Relaxed structures from a DFT study of interstitial As in Ge (Fd-3m)

They can include metastable forms and reference structures, such as a clean host or a free molecule. Learned potentials proposed many of the starting structures, and made any amorphous part.

A periodic cell (AsGe128, charge -1), relaxed in r2SCAN:
129
Lattice="11.353 -11.353 0 11.353 0 11.353 0 -11.353 11.353" pbc="T T T"
Ge 10.83 -9.267 2.045
Ge 4.965 -3.554 2.12
Ge 2.117 -0.722 2.113
Ge 7.756 -6.411 2.179
Ge 9.925 -11.334 2.964
As 7.958 -9.795 3.042
Ge 3.476 -4.919 3.531
Ge 12.037 -13.464 3.581
Ge 6.211 -7.666 3.635
Ge 10.634 -6.392 4.948
Ge 2.103 -3.537 4.947
Ge 13.489 -9.233 4.973
Ge 4.816 -6.271 5.005
Ge 7.79 -3.553 4.962
Ge 4.953 -0.711 4.966
Ge 10.659 -12.086 5.09
Ge 7.572 -9.035 5.183
Ge 12.05 -16.315 6.385
Ge 9.194 -13.507 6.431
Ge 14.88 -13.488 6.38
Ge 12.066 -10.622 6.426
Ge 3.502 -7.798 6.41
Ge 9.239 -7.783 6.415
Ge 6.358 -4.958 6.393
Ge 6.337 -10.664 6.457
Ge 10.624 -14.925 7.827
Ge 7.788 -12.073 7.837
Ge 13.465 -12.07 7.805
Ge 4.943 -9.22 7.813
Ge 10.634 -9.217 7.827
Ge 16.318 -9.228 7.808
Ge 2.084 -6.386 7.821
Ge 7.791 -6.393 7.793
Ge 13.475 -6.392 7.798
Ge 10.643 -3.558 7.783
Ge 4.943 -3.544 7.802
Ge 7.797 -0.713 7.799
Ge 12.025 -19.151 9.239
Ge 14.879 -16.322 9.227
Ge 6.371 -13.498 9.241
Ge 12.048 -13.492 9.234
Ge 17.717 -13.493 9.205
Ge 3.562 -10.657 9.19
Ge 9.215 -10.646 9.24
Ge 14.869 -10.648 9.206
Ge 6.374 -7.806 9.229
Ge 12.054 -7.799 9.235
Ge 9.213 -4.995 9.184
Ge 9.222 -16.352 9.251
Ge 2.184 -9.212 10.547
Ge 7.794 -14.919 10.644
Ge 4.955 -12.068 10.644
Ge 10.634 -12.068 10.65
Ge 16.267 -12.084 10.588
Ge 19.134 -9.257 10.646
Ge 7.793 -9.224 10.647
Ge 13.47 -9.222 10.638
Ge 4.957 -6.381 10.639
Ge 10.63 -6.38 10.638
Ge 16.307 -6.392 10.65
Ge 7.8 -3.591 10.56
Ge 13.473 -3.553 10.639
Ge 10.651 -0.715 10.63
Ge 10.569 -17.809 10.7
Ge 13.453 -14.922 10.654
Ge 12.188 -21.992 11.937
Ge 14.895 -19.166 12.049
Ge 17.743 -16.315 12.042
Ge 20.541 -13.543 11.981
Ge 17.658 -10.676 12.015
Ge 12.026 -16.353 12.056
Ge 6.386 -16.334 12.076
Ge 3.541 -13.493 12.071
Ge 9.211 -13.493 12.067
Ge 14.883 -13.492 12.055
Ge 6.374 -10.647 12.067
Ge 12.055 -10.645 12.066
Ge 9.214 -7.803 12.066
Ge 14.88 -7.812 12.073
Ge 12.036 -4.953 12.069
Ge 9.172 -19.264 12.178
Ge 19.061 -12.178 13.382
Ge 13.472 -17.748 13.468
Ge 10.634 -14.914 13.479
Ge 16.323 -14.899 13.464
Ge 7.794 -12.069 13.479
Ge 13.478 -12.065 13.478
Ge 4.954 -9.226 13.478
Ge 10.633 -9.226 13.478
Ge 16.317 -9.212 13.501
Ge 7.795 -6.38 13.475
Ge 13.451 -6.386 13.463
Ge 10.628 -3.517 13.473
Ge 14.889 -22.01 14.893
Ge 12.076 -19.166 14.919
Ge 17.731 -19.159 14.897
Ge 9.205 -16.326 14.9
Ge 14.899 -16.324 14.883
Ge 20.579 -16.316 14.89
Ge 6.371 -13.483 14.905
Ge 12.055 -13.488 14.896
Ge 17.729 -13.504 14.932
Ge 9.213 -10.647 14.9
Ge 14.893 -10.637 14.901
Ge 12.047 -7.804 14.903
Ge 16.311 -17.741 16.312
Ge 13.481 -14.908 16.305
Ge 19.157 -14.919 16.325
Ge 10.633 -12.07 16.312
Ge 16.319 -12.049 16.314
Ge 7.796 -9.225 16.315
Ge 13.467 -9.225 16.316
Ge 10.63 -6.384 16.317
Ge 17.73 -22 17.739
Ge 14.902 -19.164 17.745
Ge 20.564 -19.157 17.741
Ge 12.059 -16.333 17.724
Ge 17.73 -16.328 17.745
Ge 9.211 -13.489 17.736
Ge 14.902 -13.484 17.726
Ge 12.049 -10.646 17.736
Ge 13.473 -12.075 19.138
Ge 19.144 -17.746 19.164
Ge 16.307 -14.906 19.154
Ge 10.63 -9.227 19.153
Ge 20.571 -22.004 20.577
Ge 17.735 -19.167 20.594
Ge 14.892 -16.329 20.581
Ge 12.054 -13.491 20.569

A periodic cell (AsGe54, charge -1), relaxed in r2SCAN:
55
Lattice="8.5147 -8.5147 0 8.5147 0 8.5147 0 -8.5147 8.5147" pbc="T T T"
Ge 5.033 -3.557 2.146
Ge 2.127 -0.733 2.137
Ge 7.907 -6.329 2.191
Ge 9.195 -10.695 3.523
Ge 6.425 -7.8 3.519
Ge 3.577 -4.977 3.539
Ge 7.734 -9.319 4.921
Ge 10.67 -6.669 4.919
Ge 5.01 -6.388 4.948
Ge 2.144 -3.557 4.941
Ge 7.892 -3.537 4.998
Ge 5.027 -0.76 4.959
Ge 9.142 -7.949 6.315
Ge 9.254 -13.491 6.385
Ge 6.409 -10.686 6.431
Ge 12.08 -10.661 6.384
Ge 3.575 -7.8 6.376
Ge 6.42 -4.958 6.378
Ge 11.365 -5.801 7.07
Ge 7.852 -6.409 7.733
Ge 7.853 -12.077 7.824
Ge 5.018 -9.198 7.796
Ge 10.666 -9.224 7.784
Ge 2.156 -6.395 7.805
Ge 13.58 -6.332 7.766
Ge 5 -3.548 7.8
Ge 7.717 -0.582 7.819
Ge 10.54 -3.114 7.941
Ge 9.353 -4.972 9.079
Ge 12.094 -13.487 9.227
Ge 9.288 -10.655 9.235
Ge 14.941 -10.649 9.235
Ge 6.449 -7.787 9.22
Ge 12.153 -7.791 9.164
Ge 9.236 -16.302 9.251
Ge 6.45 -13.501 9.262
Ge 3.657 -10.556 9.321
Ge 7.874 -9.21 10.635
Ge 13.541 -9.18 10.562
Ge 4.982 -6.42 10.636
Ge 10.72 -6.37 10.559
Ge 7.825 -3.625 10.586
Ge 10.718 -12.048 10.659
Ge 12.122 -16.443 12.019
Ge 12.172 -10.539 11.979
Ge 9.286 -7.729 12.023
Ge 14.885 -13.5 12.072
Ge 6.475 -10.661 12.066
Ge 9.386 -13.489 12.168
Ge 13.533 -11.959 13.438
Ge 10.681 -9.185 13.42
Ge 7.831 -6.373 13.449
As 11.34 -12.25 14.306
Ge 14.892 -16.266 14.871
Ge 9.112 -10.411 14.905

A periodic cell (AsGe54, charge +1), relaxed in r2SCAN:
55
Lattice="8.5147 -8.5147 0 8.5147 0 8.5147 0 -8.5147 8.5147" pbc="T T T"
Ge 7.793 -6.389 2.118
Ge 4.963 -3.551 2.122
Ge 2.126 -0.721 2.12
Ge 9.238 -10.64 3.56
Ge 6.39 -7.792 3.559
Ge 3.55 -4.966 3.556
Ge 7.849 -9.18 4.947
Ge 10.697 -6.329 4.911
Ge 4.962 -6.387 4.963
Ge 2.129 -3.554 4.963
Ge 7.783 -3.548 4.956
Ge 4.964 -0.729 4.957
Ge 9.288 -7.742 6.343
Ge 9.218 -13.479 6.383
Ge 6.468 -10.56 6.431
Ge 12.059 -10.641 6.377
Ge 3.55 -7.812 6.383
Ge 6.389 -4.971 6.376
Ge 7.811 -12.064 7.809
Ge 4.964 -9.22 7.809
Ge 10.675 -9.175 7.764
Ge 2.041 -6.475 7.758
Ge 7.853 -6.356 7.766
Ge 13.487 -6.389 7.816
Ge 4.968 -3.547 7.753
Ge 10.642 -3.546 7.818
Ge 7.734 -0.782 7.857
Ge 12.023 -13.526 9.054
Ge 9.176 -16.368 9.246
Ge 6.387 -13.475 9.23
Ge 3.553 -10.642 9.23
Ge 9.193 -10.547 9.154
Ge 6.478 -7.837 9.153
Ge 12.066 -7.784 9.235
Ge 9.246 -4.969 9.237
Ge 14.839 -10.713 9.294
Ge 10.485 -12.035 10.608
Ge 7.802 -9.224 10.641
Ge 13.484 -9.18 10.639
Ge 4.994 -6.541 10.61
Ge 7.851 -3.554 10.647
Ge 10.648 -6.386 10.651
As 12.776 -12.76 11.35
Ge 12.06 -16.359 12.07
Ge 9.181 -13.482 12.067
Ge 15.059 -13.524 12.099
Ge 6.381 -10.645 12.057
Ge 12.031 -10.482 12.097
Ge 9.227 -7.807 12.067
Ge 10.547 -9.195 13.559
Ge 7.838 -6.487 13.558
Ge 13.519 -12.033 13.65
Ge 14.87 -16.373 14.946
Ge 9.173 -10.678 14.946
Ge 12.058 -13.488 14.956

A periodic cell (AsGe54, charge +1), relaxed in r2SCAN with forces of up to 0.13 eV/Å left:
55
Lattice="8.5147 -8.5147 0 8.5147 0 8.5147 0 -8.5147 8.5147" pbc="T T T"
Ge 7.848 -6.317 2.103
Ge 4.988 -3.552 2.122
Ge 2.145 -0.679 2.105
Ge 6.475 -7.973 3.255
Ge 9.296 -10.724 3.441
Ge 3.438 -4.917 3.443
Ge 7.97 -9.335 4.933
Ge 10.665 -6.361 4.94
Ge 2.14 -3.528 4.944
Ge 7.822 -3.487 4.935
Ge 4.976 -0.677 4.936
Ge 4.767 -5.998 5.16
As 5.778 -8.132 5.52
Ge 9.251 -7.792 6.338
Ge 9.231 -13.468 6.363
Ge 6.411 -10.702 6.412
Ge 12.067 -10.599 6.356
Ge 6.405 -4.79 6.442
Ge 3.406 -7.857 6.459
Ge 7.73 -6.426 7.703
Ge 7.852 -12.091 7.812
Ge 10.635 -9.208 7.761
Ge 13.488 -6.371 7.778
Ge 2.123 -6.277 7.836
Ge 10.617 -3.576 7.79
Ge 4.964 -3.44 7.816
Ge 7.822 -0.672 7.78
Ge 4.927 -9.305 7.894
Ge 9.244 -16.292 9.207
Ge 6.388 -13.477 9.21
Ge 12.1 -13.409 9.238
Ge 9.243 -10.626 9.21
Ge 14.933 -10.617 9.197
Ge 6.363 -7.802 9.218
Ge 12.05 -7.797 9.167
Ge 9.166 -5.031 9.155
Ge 3.498 -10.706 9.261
Ge 13.42 -9.284 10.518
Ge 10.661 -12.017 10.642
Ge 7.799 -9.218 10.6
Ge 4.977 -6.356 10.621
Ge 10.597 -6.422 10.578
Ge 7.799 -3.579 10.579
Ge 12.076 -16.291 12.041
Ge 6.383 -10.615 12.044
Ge 9.193 -7.8 12.04
Ge 14.906 -13.463 12.051
Ge 9.247 -13.439 12.075
Ge 12.081 -10.614 12.076
Ge 10.605 -9.215 13.435
Ge 13.496 -12.05 13.464
Ge 7.806 -6.367 13.456
Ge 14.909 -16.297 14.886
Ge 12.072 -13.461 14.89
Ge 9.237 -10.625 14.908

A periodic cell (AsGe54, charge +1), relaxed in r2SCAN with forces of up to 0.13 eV/Å left:
55
Lattice="8.5147 -8.5147 0 8.5147 0 8.5147 0 -8.5147 8.5147" pbc="T T T"
Ge 4.93 -3.554 2.078
Ge 2.116 -0.661 2.147
Ge 7.828 -6.336 2.168
Ge 9.233 -10.65 3.537
Ge 6.418 -7.773 3.579
Ge 3.557 -4.958 3.553
Ge 7.812 -9.246 4.937
Ge 10.591 -6.449 4.905
Ge 4.943 -0.744 4.938
Ge 4.982 -6.359 4.968
Ge 2.131 -3.545 4.954
Ge 7.766 -3.47 4.99
Ge 9.228 -13.471 6.385
Ge 12.06 -10.656 6.397
Ge 6.405 -10.612 6.42
Ge 9.18 -7.878 6.416
Ge 3.55 -7.767 6.385
Ge 6.388 -4.938 6.397
As 11.471 -6.185 7.287
Ge 7.799 -12.075 7.8
Ge 10.646 -9.278 7.839
Ge 4.968 -9.181 7.789
Ge 2.134 -6.357 7.802
Ge 7.809 -6.369 7.787
Ge 4.98 -3.525 7.814
Ge 10.427 -3.205 7.834
Ge 7.749 -0.593 7.848
Ge 13.69 -6.719 7.95
Ge 6.376 -13.493 9.215
Ge 12.077 -13.464 9.229
Ge 3.55 -10.556 9.239
Ge 14.923 -10.635 9.242
Ge 6.406 -7.793 9.219
Ge 9.291 -4.96 9.161
Ge 9.232 -16.254 9.254
Ge 9.211 -10.676 9.254
Ge 12.102 -7.973 9.384
Ge 7.81 -9.22 10.636
Ge 4.984 -6.376 10.617
Ge 10.69 -6.379 10.623
Ge 7.851 -3.551 10.594
Ge 10.676 -12.046 10.65
Ge 13.557 -9.283 10.749
Ge 14.959 -13.505 12.016
Ge 6.356 -10.648 12.013
Ge 9.249 -7.785 12.03
Ge 12.102 -16.303 12.05
Ge 9.214 -13.373 12.106
Ge 12.078 -10.625 12.079
Ge 13.618 -11.985 13.362
Ge 10.656 -9.182 13.468
Ge 7.843 -6.376 13.455
Ge 11.769 -12.748 14.626
Ge 14.94 -16.369 14.804
Ge 9.08 -10.425 14.886

A periodic cell (AsGe54, net moment 1 μB), relaxed in r2SCAN with forces of up to 0.19 eV/Å left:
55
Lattice="8.5147 -8.5147 0 8.5147 0 8.5147 0 -8.5147 8.5147" pbc="T T T"
Ge 7.825 -6.454 2.087
Ge 5.017 -3.601 2.088
Ge 2.116 -0.848 2.145
Ge 9.256 -10.742 3.536
Ge 6.423 -7.862 3.523
Ge 3.547 -4.958 3.492
Ge 7.885 -9.313 4.88
Ge 10.648 -6.451 4.947
Ge 5.002 -6.353 4.851
Ge 7.826 -3.604 4.942
Ge 4.967 -0.76 4.949
Ge 2.133 -3.613 4.962
Ge 3.464 -7.715 6.199
Ge 6.507 -10.841 6.256
Ge 9.21 -13.518 6.402
Ge 12.074 -10.701 6.376
Ge 9.237 -7.876 6.363
Ge 6.388 -4.995 6.371
As 5.75 -8.667 6.756
Ge 7.826 -12.126 7.817
Ge 10.665 -9.272 7.779
Ge 2.111 -6.418 7.802
Ge 7.822 -6.424 7.761
Ge 13.488 -6.448 7.778
Ge 4.969 -3.596 7.798
Ge 10.651 -3.598 7.777
Ge 7.817 -0.754 7.799
Ge 4.141 -8.488 8.686
Ge 9.257 -16.405 9.239
Ge 6.4 -13.558 9.207
Ge 12.078 -13.531 9.233
Ge 3.562 -10.755 9.23
Ge 9.251 -10.685 9.213
Ge 14.912 -10.696 9.219
Ge 12.072 -7.853 9.219
Ge 9.223 -5.009 9.215
Ge 6.467 -7.755 9.341
Ge 10.652 -12.114 10.623
Ge 7.835 -9.298 10.644
Ge 13.499 -9.269 10.625
Ge 10.654 -6.418 10.614
Ge 7.806 -3.607 10.633
Ge 4.982 -6.364 10.723
Ge 9.236 -13.547 12.042
Ge 12.075 -10.694 12.039
Ge 9.231 -7.832 12.047
Ge 12.051 -16.39 12.053
Ge 14.917 -13.505 12.109
Ge 6.396 -10.696 12.063
Ge 10.63 -9.3 13.432
Ge 13.461 -12.126 13.462
Ge 7.814 -6.428 13.484
Ge 14.912 -16.382 14.89
Ge 12.057 -13.547 14.894
Ge 9.225 -10.69 14.896

A periodic cell (AsGe54, charge +1), relaxed in HSE06:
55
Lattice="8.5147 -8.5147 0 8.5147 0 8.5147 0 -8.5147 8.5147" pbc="T T T"
Ge 5.002 -3.59 2.17
Ge 7.728 -6.298 2.304
Ge 2.201 -0.74 2.258
Ge 9.197 -10.633 3.571
Ge 6.357 -7.847 3.611
Ge 3.544 -4.974 3.576
Ge 2.139 -3.512 4.938
Ge 4.942 -0.722 4.937
Ge 7.802 -9.232 5.007
Ge 4.95 -6.385 4.994
Ge 10.655 -6.382 5.02
Ge 7.8 -3.558 4.97
Ge 9.206 -13.402 6.325
Ge 6.388 -10.647 6.436
Ge 12.047 -10.623 6.398
Ge 3.575 -7.853 6.411
Ge 9.216 -7.8 6.42
Ge 6.389 -4.973 6.411
Ge 2.226 -6.204 7.73
Ge 7.631 -0.818 7.696
Ge 7.802 -12.066 7.831
Ge 10.635 -9.219 7.822
Ge 7.802 -6.382 7.827
Ge 13.481 -6.389 7.836
Ge 4.961 -3.534 7.787
Ge 4.973 -9.263 7.868
Ge 10.673 -3.549 7.863
Ge 1.68 -8.768 8.462
As 8.417 -15.507 8.607
Ge 9.212 -10.632 9.244
Ge 6.39 -7.807 9.249
Ge 12.047 -7.798 9.248
Ge 6.376 -13.476 9.268
Ge 12.087 -13.433 9.318
Ge 3.602 -10.703 9.345
Ge 14.866 -10.657 9.311
Ge 9.226 -4.97 9.25
Ge 10.632 -12.021 10.675
Ge 7.797 -9.227 10.661
Ge 13.444 -9.214 10.675
Ge 4.991 -6.382 10.668
Ge 10.64 -6.382 10.663
Ge 7.81 -3.561 10.666
Ge 12.078 -16.274 12.107
Ge 9.277 -13.461 12.124
Ge 14.899 -13.47 12.104
Ge 6.391 -10.651 12.083
Ge 12.06 -10.642 12.121
Ge 9.218 -7.806 12.069
Ge 13.481 -12.062 13.526
Ge 10.618 -9.219 13.491
Ge 7.808 -6.394 13.481
Ge 14.819 -16.304 14.846
Ge 9.244 -10.698 14.906
Ge 12.069 -13.48 14.958

A periodic cell (AsGe54, net moment 1 μB), relaxed in HSE06:
55
Lattice="8.5147 -8.5147 0 8.5147 0 8.5147 0 -8.5147 8.5147" pbc="T T T"
Ge 4.916 -3.458 2.13
Ge 7.688 -6.216 2.303
Ge 2.12 -0.661 2.298
Ge 9.197 -10.634 3.605
Ge 6.388 -7.819 3.575
Ge 3.555 -4.925 3.553
Ge 4.996 -6.351 4.922
Ge 7.804 -3.549 4.918
Ge 7.798 -9.205 5.011
Ge 10.662 -6.34 5.02
Ge 2.131 -3.524 4.967
Ge 4.972 -0.682 4.962
Ge 3.612 -7.761 6.326
Ge 9.22 -13.423 6.384
Ge 6.37 -10.604 6.438
Ge 12.057 -10.607 6.388
Ge 9.223 -7.77 6.415
Ge 6.394 -4.943 6.378
Ge 2.23 -6.293 7.733
Ge 7.73 -0.796 7.708
Ge 7.787 -12.033 7.83
Ge 4.939 -9.187 7.822
Ge 10.647 -9.194 7.814
Ge 7.801 -6.347 7.815
Ge 13.487 -6.336 7.834
Ge 4.968 -3.52 7.782
Ge 10.644 -3.479 7.825
As 8.235 -15.332 8.624
Ge 1.541 -8.621 8.571
Ge 9.213 -10.605 9.236
Ge 6.383 -7.777 9.233
Ge 12.057 -7.761 9.237
Ge 9.234 -4.928 9.231
Ge 6.31 -13.372 9.288
Ge 12.078 -13.443 9.272
Ge 3.506 -10.562 9.294
Ge 14.893 -10.63 9.269
Ge 10.648 -12.009 10.643
Ge 13.469 -9.19 10.643
Ge 7.799 -9.189 10.651
Ge 4.983 -6.358 10.662
Ge 10.643 -6.345 10.651
Ge 7.811 -3.531 10.66
Ge 12.086 -16.253 12.126
Ge 9.284 -13.44 12.096
Ge 14.901 -13.446 12.099
Ge 6.381 -10.616 12.068
Ge 12.069 -10.61 12.088
Ge 9.226 -7.773 12.066
Ge 13.48 -12.026 13.512
Ge 10.641 -9.188 13.479
Ge 7.812 -6.362 13.484
Ge 9.213 -10.681 14.835
Ge 14.867 -16.282 14.894
Ge 12.061 -13.429 14.96

A periodic cell (AsGe54, charge -1), relaxed in HSE06:
55
Lattice="8.5147 -8.5147 0 8.5147 0 8.5147 0 -8.5147 8.5147" pbc="T T T"
Ge 4.866 -3.415 2.114
Ge 7.683 -6.22 2.28
Ge 2.085 -0.636 2.302
Ge 9.211 -10.645 3.626
Ge 6.409 -7.813 3.565
Ge 3.555 -4.915 3.557
Ge 5.027 -6.346 4.892
Ge 7.819 -3.557 4.897
Ge 7.798 -9.206 5.014
Ge 10.665 -6.33 5.021
Ge 2.1 -3.57 5.005
Ge 4.972 -0.69 4.957
Ge 3.659 -7.737 6.295
Ge 6.384 -10.611 6.441
Ge 12.057 -10.624 6.378
Ge 9.233 -7.774 6.416
Ge 6.405 -4.939 6.367
Ge 9.216 -13.498 6.465
Ge 2.264 -6.364 7.746
Ge 7.755 -0.771 7.72
Ge 4.952 -9.178 7.796
Ge 10.66 -9.201 7.816
Ge 7.808 -6.345 7.813
Ge 13.502 -6.334 7.839
Ge 4.983 -3.518 7.783
Ge 10.631 -3.465 7.802
Ge 7.781 -12.052 7.854
As 8.072 -15.304 8.623
Ge 1.475 -8.546 8.609
Ge 9.221 -10.612 9.238
Ge 6.388 -7.78 9.232
Ge 12.071 -7.763 9.239
Ge 9.245 -4.923 9.228
Ge 12.088 -13.455 9.252
Ge 6.275 -13.348 9.313
Ge 14.914 -10.626 9.255
Ge 3.46 -10.505 9.259
Ge 10.661 -12.023 10.634
Ge 13.49 -9.193 10.639
Ge 7.808 -9.19 10.655
Ge 4.988 -6.357 10.666
Ge 10.65 -6.347 10.653
Ge 7.821 -3.526 10.66
Ge 12.083 -16.257 12.13
Ge 9.28 -13.454 12.079
Ge 14.914 -13.446 12.103
Ge 6.376 -10.626 12.059
Ge 12.078 -10.612 12.079
Ge 9.24 -7.778 12.076
Ge 13.482 -12.027 13.513
Ge 10.666 -9.192 13.489
Ge 7.814 -6.371 13.49
Ge 9.192 -10.677 14.82
Ge 14.87 -16.299 14.899
Ge 12.057 -13.426 14.967

A periodic cell (AsGe54, charge +1), relaxed in DD-RSH-CAM:
55
Lattice="8.5147 -8.5147 0 8.5147 0 8.5147 0 -8.5147 8.5147" pbc="T T T"
Ge 5.004 -3.592 2.17
Ge 7.737 -6.307 2.307
Ge 2.19 -0.727 2.258
Ge 9.191 -10.63 3.568
Ge 6.356 -7.851 3.612
Ge 3.544 -4.975 3.576
Ge 2.138 -3.51 4.935
Ge 4.941 -0.722 4.934
Ge 7.8 -9.232 5.01
Ge 4.949 -6.386 4.995
Ge 10.656 -6.381 5.024
Ge 7.801 -3.559 4.967
Ge 9.207 -13.402 6.325
Ge 6.387 -10.649 6.439
Ge 12.046 -10.622 6.397
Ge 3.573 -7.856 6.412
Ge 9.216 -7.8 6.42
Ge 6.389 -4.973 6.41
Ge 2.228 -6.204 7.734
Ge 7.633 -0.82 7.699
Ge 7.802 -12.068 7.831
Ge 10.635 -9.219 7.821
Ge 7.802 -6.382 7.827
Ge 13.483 -6.389 7.836
Ge 4.962 -3.533 7.786
Ge 4.971 -9.265 7.869
Ge 10.674 -3.545 7.865
Ge 1.681 -8.77 8.45
As 8.412 -15.502 8.597
Ge 9.211 -10.632 9.242
Ge 6.391 -7.808 9.248
Ge 12.046 -7.797 9.247
Ge 9.227 -4.97 9.248
Ge 6.38 -13.482 9.269
Ge 12.089 -13.431 9.322
Ge 14.866 -10.658 9.315
Ge 3.597 -10.698 9.352
Ge 10.632 -12.018 10.675
Ge 7.797 -9.227 10.66
Ge 13.441 -9.213 10.675
Ge 4.995 -6.382 10.667
Ge 10.64 -6.382 10.663
Ge 7.811 -3.564 10.666
Ge 12.077 -16.267 12.107
Ge 9.282 -13.462 12.124
Ge 14.9 -13.471 12.107
Ge 6.391 -10.651 12.083
Ge 12.06 -10.642 12.123
Ge 9.218 -7.806 12.067
Ge 13.481 -12.063 13.528
Ge 10.616 -9.218 13.489
Ge 7.809 -6.396 13.482
Ge 14.819 -16.304 14.846
Ge 9.245 -10.699 14.906
Ge 12.07 -13.479 14.962

A periodic cell (AsGe54, net moment 1 μB), relaxed in DD-RSH-CAM:
55
Lattice="8.5147 -8.5147 0 8.5147 0 8.5147 0 -8.5147 8.5147" pbc="T T T"
Ge 4.916 -3.457 2.13
Ge 7.698 -6.225 2.301
Ge 2.109 -0.649 2.302
Ge 9.193 -10.635 3.605
Ge 6.391 -7.826 3.573
Ge 3.556 -4.927 3.552
Ge 4.999 -6.352 4.919
Ge 7.806 -3.553 4.915
Ge 7.798 -9.207 5.015
Ge 10.665 -6.34 5.025
Ge 2.131 -3.525 4.965
Ge 4.973 -0.683 4.959
Ge 3.611 -7.76 6.327
Ge 9.219 -13.422 6.383
Ge 6.368 -10.604 6.441
Ge 12.057 -10.606 6.387
Ge 9.223 -7.77 6.415
Ge 6.394 -4.942 6.379
Ge 2.229 -6.29 7.737
Ge 7.726 -0.796 7.709
Ge 7.787 -12.034 7.83
Ge 4.936 -9.188 7.824
Ge 10.647 -9.194 7.814
Ge 7.801 -6.346 7.815
Ge 13.489 -6.336 7.834
Ge 4.967 -3.519 7.782
Ge 10.644 -3.475 7.828
As 8.233 -15.331 8.609
Ge 1.544 -8.625 8.562
Ge 9.212 -10.604 9.234
Ge 6.383 -7.778 9.231
Ge 12.057 -7.76 9.236
Ge 9.235 -4.928 9.229
Ge 6.314 -13.375 9.29
Ge 12.079 -13.442 9.275
Ge 3.501 -10.556 9.3
Ge 14.892 -10.631 9.272
Ge 10.648 -12.005 10.642
Ge 7.799 -9.189 10.65
Ge 13.466 -9.19 10.642
Ge 4.986 -6.358 10.661
Ge 10.642 -6.345 10.651
Ge 7.811 -3.534 10.659
Ge 12.087 -16.248 12.128
Ge 9.292 -13.443 12.095
Ge 14.901 -13.447 12.1
Ge 6.384 -10.617 12.067
Ge 12.068 -10.609 12.091
Ge 9.226 -7.773 12.065
Ge 13.48 -12.027 13.513
Ge 10.639 -9.187 13.48
Ge 7.812 -6.363 13.484
Ge 9.213 -10.681 14.835
Ge 14.866 -16.281 14.892
Ge 12.062 -13.426 14.964

A periodic cell (AsGe54, charge -1), relaxed in DD-RSH-CAM:
55
Lattice="8.5147 -8.5147 0 8.5147 0 8.5147 0 -8.5147 8.5147" pbc="T T T"
Ge 4.863 -3.412 2.115
Ge 7.692 -6.228 2.279
Ge 2.074 -0.625 2.308
Ge 9.208 -10.647 3.628
Ge 6.414 -7.821 3.563
Ge 3.556 -4.916 3.557
Ge 5.032 -6.346 4.888
Ge 7.82 -3.563 4.893
Ge 7.798 -9.209 5.019
Ge 10.668 -6.33 5.027
Ge 2.1 -3.573 5.004
Ge 4.972 -0.692 4.954
Ge 3.659 -7.735 6.294
Ge 6.381 -10.613 6.444
Ge 12.056 -10.625 6.376
Ge 9.233 -7.774 6.417
Ge 6.405 -4.938 6.369
Ge 9.213 -13.496 6.464
Ge 2.262 -6.359 7.748
Ge 7.751 -0.771 7.72
Ge 4.948 -9.178 7.798
Ge 10.661 -9.201 7.815
Ge 7.808 -6.345 7.814
Ge 13.505 -6.334 7.84
Ge 4.981 -3.518 7.783
Ge 10.631 -3.461 7.804
Ge 7.78 -12.054 7.855
As 8.073 -15.302 8.609
Ge 1.477 -8.551 8.603
Ge 9.219 -10.61 9.236
Ge 6.387 -7.78 9.231
Ge 12.071 -7.763 9.238
Ge 9.246 -4.923 9.227
Ge 12.088 -13.454 9.255
Ge 6.277 -13.35 9.316
Ge 14.913 -10.627 9.257
Ge 3.454 -10.498 9.265
Ge 10.662 -12.018 10.632
Ge 13.487 -9.194 10.638
Ge 7.808 -9.189 10.655
Ge 4.99 -6.357 10.666
Ge 10.65 -6.347 10.653
Ge 7.821 -3.528 10.659
Ge 12.084 -16.253 12.132
Ge 9.289 -13.458 12.077
Ge 14.915 -13.446 12.103
Ge 6.379 -10.628 12.058
Ge 12.078 -10.611 12.082
Ge 9.241 -7.778 12.075
Ge 13.483 -12.029 13.514
Ge 10.665 -9.191 13.491
Ge 7.814 -6.371 13.487
Ge 9.191 -10.677 14.819
Ge 14.868 -16.297 14.896
Ge 12.06 -13.423 14.972
